CaNi2GaSi (I4mm)

CaNi2GaSi was built from BaNi2GeSn (I4mm; itself made from CeNi2Ge2 by substitution) by replacing Sn by Si, then replacing Ge by Ga, then replacing Ba by Ca.

Method
We optimised the atoms and lattice with plane-wave PBE in VASP, keeping the symmetry. For comparison we relaxed it with the machine-learned potential PET-OMat-S.

Computing times, on virtual CPUs of a shared server
Method | k-points | One run
PBE (VASP) | 9×9×9 | 43 s on 2 CPUs
PET-OMat-S | n/a | under 1 s on 1 CPU
One run is the wall time to compute the 5-atom cell from scratch, at fixed geometry with those k-points, plus any analysis of its bands, orbitals and charges, which differs between methods.

The density of states is a broadened average over interpolated bands, and can be 20% or more from the value at the Fermi level itself. The properties listed below are for a state with no moment on Ni.

Structure
data_CaNi2GaSi
_symmetry_space_group_name_H-M 'I4mm'
_symmetry_Int_Tables_number 107
_cell_length_a 4.062
_cell_length_b 4.062
_cell_length_c 9.913
_cell_angle_alpha 90
_cell_angle_beta 90
_cell_angle_gamma 90
loop_
_atom_site_label
_atom_site_fract_x
_atom_site_fract_y
_atom_site_fract_z
Ni1 0 0.5 0.2568
Ga1 0 0 0.6265
Si1 0 0 0.3626
Ca1 0 0 0.9972

Properties
Method | Formation energy (eV/atom) | Volume per atom (Å³) | Bulk modulus (GPa) | Density of states at E_F (states/eV per atom)
PBE | −0.541 | 16.36 | n/a | 0.63
PET-OMat-S | −0.535 | 16.20 | 87 | n/a

It has no band gap in PBE, and the states at the Fermi level are mainly Ni d.

Stability
At 0 K, PET-OMat-S finds no imaginary vibration in a supercell of 40 atoms.